Relaxed structures: BaPd2S4

In BaPd2S4, one S atom in 32 (next to 1 S) was replaced by Se or Te. All runs used one cell of 56 atoms, in which the atoms and the lattice relaxed.

Se substituting for S (next to 1 S) in BaPd2S4 (P21/m), 1 in 32, relaxed in HSE06:
56
Lattice="-4.2733 -6.8336 -6.912 4.2733 -6.8336 6.912 -9.1653 0 6.7999" pbc="T T T"
S -4.117 -8.54 -3.595
Ba -3.585 -5.125 -3.49
S -6.035 -5.125 -1.481
S -2.115 -10.208 -1.002
S -8.83 -6.88 -1.043
S -2.104 -6.879 -1.007
S -2.104 -3.371 -1.007
Pd -3.443 -8.54 -0.088
Pd -3.276 -11.959 0.031
Pd -6.714 -10.25 -0.047
Pd -0.005 -10.249 -0.007
Pd -6.719 -6.834 -0.049
Pd 0.002 -6.836 0.002
Pd -9.999 -5.125 -0.02
Pd -3.271 -5.125 0.021
Pd -6.719 -3.416 -0.049
Pd 0.002 -3.415 0.002
S -4.606 -10.293 0.948
S -11.341 -6.789 0.88
S -4.605 -6.787 0.94
S -4.605 -3.463 0.94
S -7.404 -8.544 1.384
S -0.699 -8.542 1.427
S -0.699 -1.708 1.427
S -6.546 -8.548 3.272
S 0.156 -8.544 3.317
Se -9.333 -5.125 3.338
S -6.546 -1.702 3.272
Ba -5.99 -11.959 3.379
Ba -9.899 -8.576 3.363
Ba -3.175 -8.546 3.427
Ba -5.941 -5.125 3.392
Ba 0.718 -5.125 3.434
Ba -3.175 -1.704 3.427
S -2.626 -11.959 3.545
S -2.601 -5.125 3.539
S -8.476 -11.959 5.364
S -8.445 -5.125 5.388
S -1.751 -5.125 5.432
S -4.556 -10.204 5.869
S -4.55 -6.879 5.872
S 2.158 -6.876 5.91
S -4.55 -3.371 5.872
Pd -5.893 -8.541 6.777
Pd 0.831 -8.544 6.824
Pd -5.893 -1.709 6.777
Pd -2.441 -6.834 6.865
Pd 4.268 -6.835 6.905
Pd -5.719 -5.125 6.896
S -7.067 -10.295 7.792
S -7.058 -6.788 7.806
S -7.058 -3.463 7.806
S -0.332 -6.791 7.86
S -3.13 -8.54 8.296
Ba -5.626 -8.508 10.275
S -5.057 -5.125 10.385

Se substituting for S (next to 1 S) in BaPd2S4 (P21/m), 1 in 32, relaxed in PBEsol:
56
Lattice="-4.1809 -6.7672 -6.6979 4.1809 -6.7672 6.6979 -9.1476 0 6.7013" pbc="T T T"
S -4.013 -8.459 -3.388
Ba -3.563 -5.075 -3.409
S -5.962 -5.075 -1.413
S -2.107 -10.127 -0.988
S -8.764 -6.792 -0.964
S -2.092 -6.795 -0.997
S -2.092 -3.356 -0.997
Pd -3.424 -8.457 -0.086
Pd -6.659 -10.149 0.012
Pd -0.009 -10.149 -0.009
Pd -6.663 -6.768 0.009
Pd -6.663 -3.383 0.009
Pd -3.24 -11.843 0.087
Pd -9.913 -5.075 0.106
Pd -3.234 -5.075 0.071
S -4.562 -10.174 0.991
S -11.25 -6.747 0.985
S -4.56 -6.738 0.981
S -4.56 -3.413 0.981
S -7.364 -8.459 1.435
S -0.719 -8.456 1.415
S -0.719 -1.695 1.415
Se -9.318 -5.075 3.22
Ba -6.002 -11.843 3.305
S -6.477 -8.463 3.328
S 0.168 -8.459 3.31
Ba -5.956 -5.075 3.317
Ba 0.649 -5.075 3.3
S -6.477 -1.687 3.328
S -2.675 -11.843 3.393
Ba -9.809 -8.492 3.399
Ba -3.142 -8.461 3.406
S -2.649 -5.075 3.392
Ba -3.142 -1.689 3.406
S -8.441 -11.843 5.275
S -8.406 -5.075 5.295
S -1.768 -5.075 5.29
S -4.583 -10.126 5.734
S -4.575 -6.796 5.734
S 2.074 -6.791 5.71
S -4.575 -3.355 5.734
Pd -5.911 -8.458 6.628
Pd 0.756 -8.461 6.612
Pd -5.911 -1.692 6.628
Pd -9.146 -6.767 6.699
Pd -2.478 -6.769 6.71
Pd 4.172 -6.769 6.689
Pd -9.146 -3.383 6.699
Pd -5.722 -5.075 6.794
S -7.069 -10.171 7.683
S -7.056 -6.74 7.691
S -0.381 -6.744 7.689
S -7.056 -3.41 7.691
S -3.183 -8.459 8.133
Ba -5.628 -8.426 10.097
S -5.139 -5.075 10.073

Se substituting for S (next to 1 S) in BaPd2S4 (P21/m), 1 in 32, relaxed in r2SCAN:
56
Lattice="-4.2726 -6.8279 -6.8419 4.2726 -6.8279 6.8419 -9.2628 0 6.792" pbc="T T T"
S -4.132 -8.533 -3.498
Ba -3.607 -5.121 -3.471
S -6.068 -5.121 -1.465
S -2.134 -10.213 -0.993
S -8.892 -6.858 -0.998
S -2.119 -6.859 -0.998
S -2.119 -3.383 -0.998
Pd -3.469 -8.532 -0.09
Pd -6.762 -10.241 -0.015
Pd -0.009 -10.241 -0.011
Pd -6.766 -6.829 -0.017
Pd -10.076 -5.121 0.046
Pd -6.766 -3.413 -0.017
Pd -3.298 -11.949 0.063
Pd -3.292 -5.121 0.052
S -11.429 -6.801 0.93
S -4.638 -10.27 0.968
S -4.637 -6.795 0.961
S -4.637 -3.447 0.961
S -7.467 -8.536 1.433
S -0.715 -8.535 1.442
S -0.715 -1.707 1.442
S -6.609 -8.54 3.331
S 0.141 -8.536 3.344
Se -9.408 -5.121 3.289
S -6.609 -1.702 3.331
Ba -6.064 -11.949 3.359
Ba -9.968 -8.567 3.407
Ba -3.196 -8.538 3.442
Ba -6.016 -5.121 3.373
Ba 0.69 -5.121 3.381
Ba -3.196 -1.704 3.442
S -2.659 -11.949 3.478
S -2.637 -5.121 3.475
S -8.558 -11.949 5.339
S -8.529 -5.121 5.364
S -1.784 -5.121 5.379
S -4.619 -10.211 5.844
S -4.613 -6.859 5.847
S 2.139 -6.857 5.849
S -4.613 -3.383 5.847
Pd -5.967 -8.535 6.739
Pd -5.967 -1.707 6.739
Pd 0.803 -8.537 6.752
Pd -9.26 -6.829 6.794
Pd -2.489 -6.829 6.827
Pd 4.263 -6.829 6.831
Pd -9.26 -3.413 6.794
Pd -5.793 -5.121 6.891
S -7.157 -10.268 7.772
S -7.143 -6.799 7.788
S -0.366 -6.8 7.81
S -7.143 -3.443 7.788
S -3.194 -8.534 8.274
Ba -5.695 -8.502 10.249
S -5.138 -5.121 10.277

Te substituting for S (next to 1 S) in BaPd2S4 (P21/m), 1 in 32, relaxed in HSE06:
56
Lattice="-4.3194 -6.8501 -6.9268 4.3194 -6.8501 6.9268 -9.1751 0 6.7574" pbc="T T T"
S -4.171 -8.552 -3.619
Ba -3.671 -5.138 -3.521
S -6.082 -5.138 -1.496
S -8.863 -6.897 -1.056
S -2.138 -10.239 -1.01
S -2.098 -6.897 -1.02
S -2.098 -3.379 -1.02
Pd -6.732 -10.272 -0.059
Pd -3.451 -8.557 -0.107
Pd -6.746 -6.852 -0.064
Pd -10.064 -5.138 -0.068
Pd -6.746 -3.424 -0.064
Pd -3.297 -11.988 0.02
Pd -0.02 -10.273 -0.026
Pd -3.283 -5.138 -0.011
S -11.42 -6.812 0.804
S -4.621 -10.311 0.929
S -4.62 -6.801 0.907
S -4.62 -3.474 0.907
S -7.417 -8.566 1.37
S -0.707 -8.566 1.417
S -0.707 -1.709 1.417
Te -9.331 -5.138 3.102
Ba -9.944 -8.666 3.312
S -6.553 -8.578 3.253
S 0.149 -8.574 3.308
S -6.553 -1.697 3.253
Ba -5.994 -11.988 3.35
Ba -3.181 -8.577 3.414
Ba -5.85 -5.138 3.407
Ba 0.721 -5.138 3.437
Ba -3.181 -1.698 3.414
S -2.641 -11.988 3.549
S -2.569 -5.138 3.541
S -8.497 -11.988 5.309
S -8.418 -5.138 5.378
S -1.727 -5.138 5.44
S -4.543 -10.228 5.871
S -4.526 -6.895 5.885
S 2.182 -6.886 5.917
S -4.526 -3.38 5.885
Pd -5.886 -8.561 6.761
Pd 0.868 -8.568 6.82
Pd -9.168 -6.855 6.766
Pd -9.168 -3.42 6.766
Pd -5.886 -1.714 6.761
Pd -2.413 -6.853 6.868
Pd 4.299 -6.852 6.901
Pd -5.713 -5.138 6.891
S -7.1 -10.313 7.731
S -7.067 -6.807 7.777
S -7.067 -3.468 7.777
S -0.301 -6.814 7.856
S -3.097 -8.559 8.296
Ba -5.625 -8.46 10.238
S -5.029 -5.138 10.34

Te substituting for S (next to 1 S) in BaPd2S4 (P21/m), 1 in 32, relaxed in PBEsol:
56
Lattice="-4.2314 -6.785 -6.7143 4.2314 -6.785 6.7143 -9.1549 0 6.6546" pbc="T T T"
S -4.067 -8.469 -3.414
Ba -3.644 -5.089 -3.438
S -6.012 -5.089 -1.436
S -2.137 -10.162 -0.996
S -8.799 -6.815 -0.984
S -2.084 -6.814 -1.016
S -2.084 -3.364 -1.016
Pd -3.434 -8.473 -0.108
Pd -6.677 -10.17 0.002
Pd -0.03 -10.175 -0.032
Pd -6.691 -6.784 -0.012
Pd -9.991 -5.089 0.037
Pd -3.245 -5.089 0.03
Pd -6.691 -3.393 -0.012
Pd -3.267 -11.874 0.08
S -11.337 -6.772 0.897
S -4.575 -6.748 0.942
S -4.575 -3.43 0.942
S -4.577 -10.189 0.974
S -7.374 -8.476 1.421
S -0.727 -8.482 1.405
S -0.727 -1.695 1.405
Te -9.298 -5.089 2.984
Ba -6 -11.874 3.27
Ba -9.855 -8.581 3.344
S -6.483 -8.488 3.309
S 0.164 -8.494 3.3
Ba -5.86 -5.089 3.336
Ba 0.658 -5.089 3.307
S -6.483 -1.69 3.309
S -2.685 -11.874 3.389
Ba -3.148 -8.488 3.392
S -2.611 -5.089 3.395
Ba -3.148 -1.69 3.392
S -8.464 -11.874 5.211
S -8.369 -5.089 5.29
S -1.742 -5.089 5.301
S -4.568 -10.148 5.73
S 2.094 -6.801 5.719
S -4.546 -6.813 5.754
S -4.546 -3.365 5.754
Pd -5.903 -8.479 6.609
Pd 0.797 -8.49 6.607
Pd -5.903 -1.699 6.609
Pd -9.148 -6.789 6.66
Pd -2.445 -6.793 6.717
Pd 4.201 -6.788 6.682
Pd -9.148 -3.388 6.66
Pd -5.715 -5.089 6.793
S -7.106 -10.191 7.611
S -7.063 -6.763 7.662
S -0.346 -6.774 7.688
S -7.063 -3.415 7.662
S -3.142 -8.487 8.136
S -5.098 -5.089 10.016
Ba -5.623 -8.381 10.059

Te substituting for S (next to 1 S) in BaPd2S4 (P21/m), 1 in 32, relaxed in r2SCAN:
56
Lattice="-4.321 -6.8459 -6.8553 4.321 -6.8459 6.8553 -9.2724 0 6.7461" pbc="T T T"
S -4.188 -8.546 -3.521
Ba -3.686 -5.134 -3.499
S -6.12 -5.134 -1.486
S -2.162 -10.245 -1.002
S -8.928 -6.878 -1.008
S -2.112 -6.879 -1.014
S -2.112 -3.39 -1.014
Pd -3.481 -8.549 -0.109
Pd -6.779 -10.264 -0.024
Pd -0.029 -10.266 -0.034
Pd -6.793 -6.847 -0.034
Pd -10.15 -5.134 -0.005
Pd -3.302 -5.134 0.017
Pd -6.793 -3.422 -0.034
Pd -3.322 -11.98 0.052
S -11.516 -6.826 0.845
S -4.652 -6.807 0.927
S -4.652 -3.462 0.927
S -4.652 -10.29 0.951
S -7.473 -8.559 1.421
S -0.723 -8.559 1.432
S -0.723 -1.71 1.432
Te -9.392 -5.134 3.042
Ba -6.063 -11.98 3.329
S -6.615 -8.57 3.317
S 0.133 -8.569 3.334
S -6.615 -1.699 3.317
Ba -10.013 -8.658 3.352
Ba -3.202 -8.569 3.429
Ba -5.919 -5.134 3.394
Ba 0.695 -5.134 3.384
Ba -3.202 -1.7 3.429
S -2.669 -11.98 3.473
S -2.604 -5.134 3.471
S -8.581 -11.98 5.279
S -8.504 -5.134 5.349
S -1.764 -5.134 5.383
S -4.607 -10.236 5.847
S -4.587 -6.878 5.865
S 2.159 -6.869 5.853
S -4.587 -3.391 5.865
Pd -5.962 -8.555 6.721
Pd 0.84 -8.565 6.746
Pd -5.962 -1.714 6.721
Pd -2.458 -6.851 6.832
Pd -9.265 -6.85 6.754
Pd 4.292 -6.849 6.822
Pd -9.265 -3.419 6.754
Pd -5.787 -5.134 6.885
S -7.195 -10.289 7.701
S -7.152 -6.818 7.756
S -0.331 -6.825 7.806
S -7.152 -3.451 7.756
S -3.152 -8.556 8.276
Ba -5.692 -8.456 10.208
S -5.1 -5.134 10.223
